Relaxed structures: MnPdSeS3

A uniaxial stress strained MnPdSeS3 along [010]. Positive strain is tensile. Indices refer to the conventional cell of the ordered crystal (Cm). The atoms and the rest of the lattice relaxed, so that the only stress is the imposed one.

MnPdSeS3 (Cm), spin-polarized, relaxed in r2SCAN+rVV10 (VASP):
{"group": "Cm", "cell": {"a": 12.398, "b": 3.491, "c": 6.028, "beta": 118.74}, "sites": [["Mn", "2a", 0.0049, 0.5, 0.5121], ["Pd", "2a", 0.0009, 0, 0.9968], ["S", "2a", 0.1151, 0.5, 0.2859], ["S", "2a", 0.1221, 0, 0.7795], ["S", "2a", 0.3843, 0, 0.7116], ["Se", "2a", 0.3728, 0.5, 0.2141]]}

MnPdSeS3 (Cm), spin-polarized, relaxed in SCAN+rVV10 (VASP):
{"group": "Cm", "cell": {"a": 12.576, "b": 3.472, "c": 5.995, "beta": 118.26}, "sites": [["Mn", "2a", 0.0046, 0.5, 0.5143], ["Pd", "2a", 0.001, 0, 0.9967], ["S", "2a", 0.1122, 0.5, 0.2834], ["S", "2a", 0.1204, 0, 0.7771], ["S", "2a", 0.3861, 0, 0.713], ["Se", "2a", 0.3757, 0.5, 0.2156]]}

MnPdSeS3 (Cm), -0.8% uniaxial strain along [010], spin-polarized, relaxed in r2SCAN+rVV10 (VASP):
{"group": "Cm", "cell": {"a": 12.447, "b": 3.463, "c": 6.036, "beta": 118.31}, "sites": [["Mn", "2a", 0.005, 0.5, 0.5124], ["Pd", "2a", 0.0008, 0, 0.9966], ["S", "2a", 0.1146, 0.5, 0.2852], ["S", "2a", 0.1217, 0, 0.7786], ["S", "2a", 0.3845, 0, 0.7119], ["Se", "2a", 0.3734, 0.5, 0.2153]]}

MnPdSeS3 (Cm), -0.8% uniaxial strain along [010], spin-polarized, relaxed in rev-vdW-DF2 (VASP):
{"group": "Cm", "cell": {"a": 11.705, "b": 3.47, "c": 6.105, "beta": 120.2}, "sites": [["Mn", "2a", 0.4935, 0, 0.4842], ["Pd", "2a", 0.4997, 0.5, 0.0051], ["S", "2a", 0.124, 0.5, 0.303], ["S", "2a", 0.371, 0.5, 0.2171], ["S", "2a", 0.3785, 0, 0.7027], ["Se", "2a", 0.1334, 0, 0.7879]]}

MnPdSeS3 (Cm), -0.8% uniaxial strain along [010], spin-polarized, relaxed in SCAN+rVV10 (VASP):
{"group": "Cm", "cell": {"a": 12.532, "b": 3.444, "c": 6.013, "beta": 117.73}, "sites": [["Mn", "2a", 0.0048, 0.5, 0.5147], ["Pd", "2a", 0.0007, 0, 0.9962], ["S", "2a", 0.1123, 0.5, 0.2818], ["S", "2a", 0.1207, 0, 0.776], ["S", "2a", 0.3856, 0, 0.7137], ["Se", "2a", 0.3759, 0.5, 0.2177]]}

MnPdSeS3 (Cm), +0.8% uniaxial strain along [010], spin-polarized, relaxed in r2SCAN+rVV10 (VASP):
{"group": "Cm", "cell": {"a": 12.347, "b": 3.519, "c": 6.02, "beta": 119.1}, "sites": [["Mn", "2a", 0.0049, 0.5, 0.5123], ["Pd", "2a", 0.0009, 0, 0.9968], ["S", "2a", 0.1154, 0.5, 0.2861], ["S", "2a", 0.1226, 0, 0.7802], ["S", "2a", 0.384, 0, 0.7115], ["Se", "2a", 0.3721, 0.5, 0.213]]}

MnPdSeS3 (Cm), +0.8% uniaxial strain along [010], spin-polarized, relaxed in rev-vdW-DF2 (VASP):
{"group": "Cm", "cell": {"a": 11.712, "b": 3.526, "c": 6.076, "beta": 120.63}, "sites": [["Mn", "2a", 0.0065, 0.5, 0.5158], ["Pd", "2a", 0.0004, 0, 0.995], ["S", "2a", 0.121, 0.5, 0.2965], ["S", "2a", 0.1287, 0, 0.7828], ["S", "2a", 0.3766, 0, 0.6981], ["Se", "2a", 0.3668, 0.5, 0.2118]]}

MnPdSeS3 (Cm), +0.8% uniaxial strain along [010], spin-polarized, relaxed in SCAN+rVV10 (VASP):
{"group": "Cm", "cell": {"a": 12.535, "b": 3.5, "c": 5.988, "beta": 118.47}, "sites": [["Mn", "2a", 0.0045, 0.5, 0.5136], ["Pd", "2a", 0.0011, 0, 0.9971], ["S", "2a", 0.1125, 0.5, 0.2832], ["S", "2a", 0.1204, 0, 0.7768], ["S", "2a", 0.3863, 0, 0.714], ["Se", "2a", 0.3753, 0.5, 0.2152]]}

MnPdSeS3 (Cm), +1.6% uniaxial strain along [010], spin-polarized, relaxed in r2SCAN+rVV10 (VASP):
{"group": "Cm", "cell": {"a": 12.263, "b": 3.547, "c": 6.008, "beta": 119.1}, "sites": [["Mn", "2a", 0.0051, 0.5, 0.4975], ["Pd", "2a", 0.0009, 0, 0.0052], ["S", "2a", 0.1155, 0.5, 0.945], ["S", "2a", 0.1232, 0, 0.4652], ["S", "2a", 0.3836, 0, 0.056], ["Se", "2a", 0.3717, 0.5, 0.5312]]}

MnPdSeS3 (Cm), +1.6% uniaxial strain along [010], spin-polarized, relaxed in rev-vdW-DF2 (VASP):
{"group": "Cm", "cell": {"a": 11.712, "b": 3.554, "c": 6.059, "beta": 120.83}, "sites": [["Mn", "2a", 0.0065, 0.5, 0.5158], ["Pd", "2a", 0.0004, 0, 0.9951], ["S", "2a", 0.1208, 0.5, 0.2962], ["S", "2a", 0.1286, 0, 0.7826], ["S", "2a", 0.3769, 0, 0.6985], ["Se", "2a", 0.3668, 0.5, 0.2118]]}

MnPdSeS3 (Cm), +1.6% uniaxial strain along [010], spin-polarized, relaxed in SCAN+rVV10 (VASP):
{"group": "Cm", "cell": {"a": 12.404, "b": 3.528, "c": 5.987, "beta": 118.67}, "sites": [["Mn", "2a", 0.0051, 0.5, 0.4956], ["Pd", "2a", 0.0008, 0, 0.0051], ["S", "2a", 0.1128, 0.5, 0.9423], ["S", "2a", 0.1214, 0, 0.4643], ["S", "2a", 0.3852, 0, 0.0582], ["Se", "2a", 0.3748, 0.5, 0.5345]]}

MnPdSeS3 (Cm), +1.6% uniaxial strain along [010], other dimensions held, spin-polarized, relaxed in r2SCAN+rVV10 (VASP):
{"group": "Cm", "cell": {"a": 12.398, "b": 3.547, "c": 6.027, "beta": 118.76}, "sites": [["Mn", "2a", 0.005, 0.5, 0.5122], ["Pd", "2a", 0.0009, 0, 0.9968], ["S", "2a", 0.1139, 0.5, 0.2828], ["S", "2a", 0.1214, 0, 0.7779], ["S", "2a", 0.3855, 0, 0.7149], ["Se", "2a", 0.3733, 0.5, 0.2154]]}

MnPdSeS3 (Cm), +1.6% uniaxial strain along [010], other dimensions held, spin-polarized, relaxed in rev-vdW-DF2 (VASP):
{"group": "Cm", "cell": {"a": 11.713, "b": 3.554, "c": 6.09, "beta": 120.41}, "sites": [["Mn", "2a", 0.0065, 0.5, 0.5156], ["Pd", "2a", 0.0004, 0, 0.9951], ["S", "2a", 0.1198, 0.5, 0.2938], ["S", "2a", 0.1278, 0, 0.7806], ["S", "2a", 0.378, 0, 0.701], ["Se", "2a", 0.3675, 0.5, 0.2139]]}

MnPdSeS3 (Cm), +1.6% uniaxial strain along [010], other dimensions held, spin-polarized, relaxed in SCAN+rVV10 (VASP):
{"group": "Cm", "cell": {"a": 12.514, "b": 3.528, "c": 6.002, "beta": 118.14}, "sites": [["Mn", "2a", 0.0044, 0.5, 0.5121], ["Pd", "2a", 0.0012, 0, 0.9975], ["S", "2a", 0.112, 0.5, 0.2806], ["S", "2a", 0.1192, 0, 0.7739], ["S", "2a", 0.3875, 0, 0.7179], ["Se", "2a", 0.3757, 0.5, 0.2179]]}
